Relaxed structures: Ge3Si

One point defect at a time was put into Ge3Si: Ge vacancy (next to 2 Ge and 2 Si); Si-on-Ge antisite (next to 2 Ge and 2 Si); Ge vacancy (next to 4 Ge). The perfect cell has 32 atoms. Its lattice was held, and the atoms relaxed.

A neutral Ge vacancy (next to 2 Ge and 2 Si) in Ge3Si (Imm2), 32-atom cell, relaxed in PBEsol (GPAW):
31
Lattice="3.9642 0 -6.8467 3.9642 0 6.8467 -3.9642 -13.058 0" pbc="T T T"
Si 1.982 -7.717 -5.683
Si 1.982 -5.322 -5.635
Ge -0.048 -11.06 -4.592
Ge 3.916 -2.042 -4.567
Si -0.016 -11.926 -2.334
Si 4.044 -1.251 -2.275
Ge -0.041 -7.684 -2.247
Ge 4.006 -7.684 -2.247
Ge -0.094 -5.185 -2.152
Ge 4.058 -5.185 -2.152
Ge 1.982 -11.031 -1.261
Ge -1.982 -11.091 -1.18
Ge 1.982 -1.983 -1.195
Ge -1.982 -8.614 -1.079
Ge 1.982 -8.541 -1.13
Ge 1.982 -4.453 -1.076
Ge 5.946 -4.067 -0.91
Ge 5.946 -1.515 0.74
Ge 1.982 -11.998 1.009
Ge -1.982 -11.865 1.149
Si 1.982 -7.705 1.138
Ge 1.982 -1.269 1.147
Si 1.982 -5.324 1.18
Ge 0.048 -11.06 2.254
Ge 0.016 -8.55 2.273
Ge 3.948 -8.55 2.273
Ge 0.012 -4.515 2.332
Ge 3.952 -4.515 2.332
Ge 4.012 -2.042 2.28
Si 0.016 -11.926 4.513
Si 3.884 -1.251 4.572

A neutral Si-on-Ge antisite (next to 2 Ge and 2 Si) in Ge3Si (Imm2), 32-atom cell, relaxed in PBEsol (GPAW):
32
Lattice="3.9642 0 -6.8467 3.9642 0 6.8467 -3.9642 -13.058 0" pbc="T T T"
Si 1.982 -7.72 -5.717
Si 1.982 -5.331 -5.722
Ge -0.001 -11.007 -4.537
Ge 3.964 -2.056 -4.539
Si 0.005 -11.874 -2.288
Ge -0.005 -7.749 -2.271
Ge 3.969 -7.749 -2.271
Ge -0.006 -5.296 -2.271
Ge 3.971 -5.296 -2.271
Si 3.99 -1.206 -2.275
Ge -1.982 -11.066 -1.171
Ge 1.982 -11.048 -1.169
Ge 1.982 -2.004 -1.167
Si 5.946 -1.997 -1.168
Ge 1.982 -8.576 -1.117
Ge 1.982 -4.476 -1.116
Ge 1.982 -11.838 1.147
Si 1.982 -7.722 1.135
Si 1.982 -5.337 1.133
Ge 5.946 -1.235 1.122
Ge -1.982 -11.835 1.152
Ge 1.982 -1.228 1.152
Ge 0.001 -11.007 2.31
Ge 0 -8.531 2.256
Ge 3.965 -8.531 2.256
Ge -0.001 -4.528 2.253
Ge 3.965 -4.528 2.253
Ge 3.964 -2.056 2.308
Si -0.005 -11.874 4.559
Si 3.939 -1.206 4.572
Ge 1.982 -8.593 5.731
Ge 1.982 -4.43 5.731

A neutral Ge vacancy (next to 4 Ge) in Ge3Si (Imm2), 32-atom cell, relaxed in PBEsol (GPAW):
31
Lattice="3.9642 0 -6.8467 3.9642 0 6.8467 -3.9642 -13.058 0" pbc="T T T"
Si 1.98 -7.734 -5.712
Si 1.968 -5.359 -5.698
Ge 0 -11.014 -4.546
Ge 3.964 -2.12 -4.512
Si 0 -11.827 -2.276
Ge 0 -7.755 -2.262
Ge 3.964 -7.172 -2.309
Si 3.964 -1.173 -2.274
Ge 0 -5.304 -2.211
Ge -2.016 -10.987 -1.187
Ge 2.016 -10.987 -1.187
Ge 2.079 -8.468 -1.169
Ge 2.184 -4.645 -1.185
Ge 5.744 -4.645 -1.185
Ge 2.005 -2.119 -1.185
Ge 5.923 -2.119 -1.185
Ge -1.969 -11.833 1.134
Ge 1.969 -11.833 1.134
Si 1.984 -7.734 1.134
Si 1.996 -5.359 1.149
Ge 1.978 -1.264 1.13
Ge 5.95 -1.264 1.13
Ge 0 -10.966 2.338
Ge 3.964 -8.545 2.261
Ge 0 -8.45 2.332
Ge 3.964 -4.563 2.299
Ge 3.964 -2.085 2.302
Ge 0 -4.649 2.36
Si 0 -11.92 4.56
Si 3.964 -1.264 4.568
Ge 1.885 -8.468 5.678
